Relaxed structures: WMoC2

One point defect at a time was put into WMoC2: C vacancy (next to 4 Mo and 2 W); Mo vacancy. The perfect cell has 32 atoms. Its lattice was held, and the atoms relaxed.

A neutral Mo vacancy in WMoC2 (Pmm2), 32-atom cell, relaxed in PBEsol (GPAW):
{"group": "Fmm2", "cell": {"a": 11.269, "b": 11.579, "c": 10.021}, "sites": [["C", "8d", 0.1254, 0, 0.9994], ["C", "8d", 0.1279, 0, 0.5106], ["C", "16e", 0.1226, 0.2496, 0.0001], ["C", "16e", 0.1255, 0.1244, 0.7506], ["C", "16e", 0.129, 0.1323, 0.245], ["Mo", "4a", 0, 0, 0.833], ["Mo", "8b", 0.25, 0.25, 0.3313], ["Mo", "8c", 0, 0.2478, 0.3312], ["Mo", "8d", 0.242, 0, 0.333], ["W", "8c", 0, 0.1223, 0.583], ["W", "8c", 0, 0.1255, 0.0862], ["W", "16e", 0.2499, 0.1249, 0.5837]]}
